Relaxed structures: TaPt3Se6Te2

In TaPt3Se6Te2, one Pt atom in 9 (site 1 of 3) was replaced by V or Ga. All runs used one cell of 36 atoms, in which the atoms and the lattice relaxed.

TaPt3Se6Te2 (P3m1), relaxed in BEEF-vdW (VASP) (doubtful: it relaxed to a cell whose proportions differ from the given one's by over 8%):
{"group": "P3m1", "cell": {"a": 3.767, "c": 25.195}, "sites": [["Pt", "1a", 0, 0, 0.5053], ["Pt", "1a", 0, 0, 0.763], ["Pt", "1a", 0, 0, 0.9914], ["Se", "1b", "1/3", "2/3", 0.0442], ["Se", "1b", "1/3", "2/3", 0.3018], ["Se", "1b", "1/3", "2/3", 0.8157], ["Se", "1c", "2/3", "1/3", 0.1788], ["Se", "1c", "2/3", "1/3", 0.7101], ["Se", "1c", "2/3", "1/3", 0.9388], ["Ta", "1a", 0, 0, 0.2402], ["Te", "1b", "1/3", "2/3", 0.5681], ["Te", "1c", "2/3", "1/3", 0.4425]]}

TaPt3Se6Te2 (P3m1), relaxed in HSE06+D3(BJ) (our DFT code) (doubtful: it relaxed to a cell whose proportions differ from the given one's by over 8%):
{"group": "P3m1", "cell": {"a": 3.719, "c": 20.939}, "sites": [["Pt", "1a", 0, 0, 0.014], ["Pt", "1a", 0, 0, 0.2423], ["Pt", "1a", 0, 0, 0.4844], ["Se", "1b", "1/3", "2/3", 0.1816], ["Se", "1b", "1/3", "2/3", 0.6867], ["Se", "1b", "1/3", "2/3", 0.9533], ["Se", "1c", "2/3", "1/3", 0.074], ["Se", "1c", "2/3", "1/3", 0.3024], ["Se", "1c", "2/3", "1/3", 0.8316], ["Ta", "1a", 0, 0, 0.7592], ["Te", "1b", "1/3", "2/3", 0.414], ["Te", "1c", "2/3", "1/3", 0.5564]]}

V substituting for Pt (site 1 of 3) in TaPt3Se6Te2 (P3m1), 1 in 9, spin-polarized, relaxed in r2SCAN+D3(BJ) (our DFT code):
{"group": "P31m", "cell": {"a": 6.477, "c": 22.692}, "sites": [["Pt", "1a", 0, 0, 0.5126], ["Pt", "1a", 0, 0, 0.7613], ["Pt", "2b", "1/3", "2/3", 0.5127], ["Pt", "2b", "1/3", "2/3", 0.7619], ["Pt", "2b", "1/3", "2/3", 0.9853], ["Se", "3c", 0, 0.333, 0.1724], ["Se", "3c", 0, 0.334, 0.7049], ["Se", "3c", 0, 0.334, 0.9281], ["Se", "3c", 0, 0.6589, 0.0446], ["Se", "3c", 0, 0.6665, 0.3064], ["Se", "3c", 0, 0.6679, 0.8188], ["Ta", "1a", 0, 0, 0.2391], ["Ta", "2b", "1/3", "2/3", 0.2393], ["Te", "3c", 0, 0.3334, 0.4449], ["Te", "3c", 0, 0.6668, 0.5795], ["V", "1a", 0, 0, 0.99]]}

V substituting for Pt (site 1 of 3) in TaPt3Se6Te2 (P3m1), 1 in 9, spin-polarized, relaxed in rVV10 (our DFT code):
{"group": "P31m", "cell": {"a": 6.598, "c": 22.722}, "sites": [["Pt", "1a", 0, 0, 0.5123], ["Pt", "1a", 0, 0, 0.7597], ["Pt", "2b", "1/3", "2/3", 0.5123], ["Pt", "2b", "1/3", "2/3", 0.7601], ["Pt", "2b", "1/3", "2/3", 0.9873], ["Se", "3c", 0, 0.3306, 0.9285], ["Se", "3c", 0, 0.3333, 0.1719], ["Se", "3c", 0, 0.3337, 0.7017], ["Se", "3c", 0, 0.6655, 0.0473], ["Se", "3c", 0, 0.6667, 0.3079], ["Se", "3c", 0, 0.6678, 0.8186], ["Ta", "1a", 0, 0, 0.2393], ["Ta", "2b", "1/3", "2/3", 0.24], ["Te", "3c", 0, 0.3334, 0.4429], ["Te", "3c", 0, 0.6667, 0.5807], ["V", "1a", 0, 0, 0.9911]]}

V substituting for Pt (site 1 of 3) in TaPt3Se6Te2 (P3m1), 1 in 9, spin-polarized, relaxed in BEEF-vdW (VASP) (doubtful: it relaxed to a cell whose proportions differ from the given one's by over 8%):
{"group": "P31m", "cell": {"a": 6.496, "c": 24.977}, "sites": [["Pt", "1a", 0, 0, 0.5076], ["Pt", "1a", 0, 0, 0.7662], ["Pt", "2b", "1/3", "2/3", 0.5077], ["Pt", "2b", "1/3", "2/3", 0.7665], ["Pt", "2b", "1/3", "2/3", 0.9885], ["Se", "3c", 0, 0.3319, 0.9341], ["Se", "3c", 0, 0.3334, 0.1751], ["Se", "3c", 0, 0.3338, 0.7126], ["Se", "3c", 0, 0.6649, 0.0438], ["Se", "3c", 0, 0.6667, 0.2997], ["Se", "3c", 0, 0.6672, 0.8197], ["Ta", "1a", 0, 0, 0.2371], ["Ta", "2b", "1/3", "2/3", 0.2372], ["Te", "3c", 0, 0.3334, 0.4437], ["Te", "3c", 0, 0.6668, 0.5715], ["V", "1a", 0, 0, 0.9891]]}

Ga substituting for Pt (site 1 of 3) in TaPt3Se6Te2 (P3m1), 1 in 9, relaxed in r2SCAN+D3(BJ) (our DFT code):
{"group": "P31m", "cell": {"a": 6.474, "c": 22.713}, "sites": [["Ga", "1a", 0, 0, 0.9884], ["Pt", "1a", 0, 0, 0.5142], ["Pt", "1a", 0, 0, 0.7607], ["Pt", "2b", "1/3", "2/3", 0.5143], ["Pt", "2b", "1/3", "2/3", 0.7614], ["Pt", "2b", "1/3", "2/3", 0.9842], ["Se", "3c", 0, 0.3332, 0.1724], ["Se", "3c", 0, 0.3341, 0.7044], ["Se", "3c", 0, 0.3395, 0.9266], ["Se", "3c", 0, 0.6542, 0.0438], ["Se", "3c", 0, 0.6665, 0.3066], ["Se", "3c", 0, 0.6678, 0.8183], ["Ta", "1a", 0, 0, 0.2391], ["Ta", "2b", "1/3", "2/3", 0.2394], ["Te", "3c", 0, 0.3335, 0.4464], ["Te", "3c", 0, 0.6669, 0.5811]]}

Ga substituting for Pt (site 1 of 3) in TaPt3Se6Te2 (P3m1), 1 in 9, relaxed in rVV10 (our DFT code):
{"group": "P31m", "cell": {"a": 6.624, "c": 22.59}, "sites": [["Ga", "1a", 0, 0, 0.9908], ["Pt", "1a", 0, 0, 0.5135], ["Pt", "1a", 0, 0, 0.7584], ["Pt", "2b", "1/3", "2/3", 0.5135], ["Pt", "2b", "1/3", "2/3", 0.759], ["Pt", "2b", "1/3", "2/3", 0.9859], ["Se", "3c", 0, 0.3332, 0.1728], ["Se", "3c", 0, 0.3338, 0.7006], ["Se", "3c", 0, 0.3411, 0.9265], ["Se", "3c", 0, 0.6532, 0.047], ["Se", "3c", 0, 0.6665, 0.309], ["Se", "3c", 0, 0.6676, 0.8177], ["Ta", "1a", 0, 0, 0.2402], ["Ta", "2b", "1/3", "2/3", 0.241], ["Te", "3c", 0, 0.3334, 0.4441], ["Te", "3c", 0, 0.6668, 0.5817]]}

Ga substituting for Pt (site 1 of 3) in TaPt3Se6Te2 (P3m1), 1 in 9, relaxed in BEEF-vdW (VASP):
{"group": "P31m", "cell": {"a": 6.546, "c": 24.347}, "sites": [["Ga", "1a", 0, 0, 0.9878], ["Pt", "1a", 0, 0, 0.5108], ["Pt", "1a", 0, 0, 0.7657], ["Pt", "2b", "1/3", "2/3", 0.5109], ["Pt", "2b", "1/3", "2/3", 0.7663], ["Pt", "2b", "1/3", "2/3", 0.9832], ["Se", "3c", 0, 0.3336, 0.1754], ["Se", "3c", 0, 0.3341, 0.7115], ["Se", "3c", 0, 0.3409, 0.9284], ["Se", "3c", 0, 0.6522, 0.0404], ["Se", "3c", 0, 0.6667, 0.3023], ["Se", "3c", 0, 0.6674, 0.8202], ["Ta", "1a", 0, 0, 0.2385], ["Ta", "2b", "1/3", "2/3", 0.2387], ["Te", "3c", 0, 0.3336, 0.4463], ["Te", "3c", 0, 0.6669, 0.5751]]}

Ga substituting for Pt (site 1 of 3) in TaPt3Se6Te2 (P3m1), 1 in 9, relaxed in HSE06+D3(BJ) (our DFT code):
{"group": "P31m", "cell": {"a": 6.423, "c": 21.158}, "sites": [["Ga", "1a", 0, 0, 0.9884], ["Pt", "1a", 0, 0, 0.516], ["Pt", "1a", 0, 0, 0.7556], ["Pt", "2b", "1/3", "2/3", 0.5161], ["Pt", "2b", "1/3", "2/3", 0.7565], ["Pt", "2b", "1/3", "2/3", 0.9837], ["Se", "3c", 0, 0.3327, 0.171], ["Se", "3c", 0, 0.3339, 0.6966], ["Se", "3c", 0, 0.338, 0.9227], ["Se", "3c", 0, 0.6547, 0.0467], ["Se", "3c", 0, 0.6662, 0.3151], ["Se", "3c", 0, 0.6684, 0.8169], ["Ta", "1a", 0, 0, 0.2428], ["Ta", "2b", "1/3", "2/3", 0.243], ["Te", "3c", 0, 0.3333, 0.4445], ["Te", "3c", 0, 0.6669, 0.5861]]}
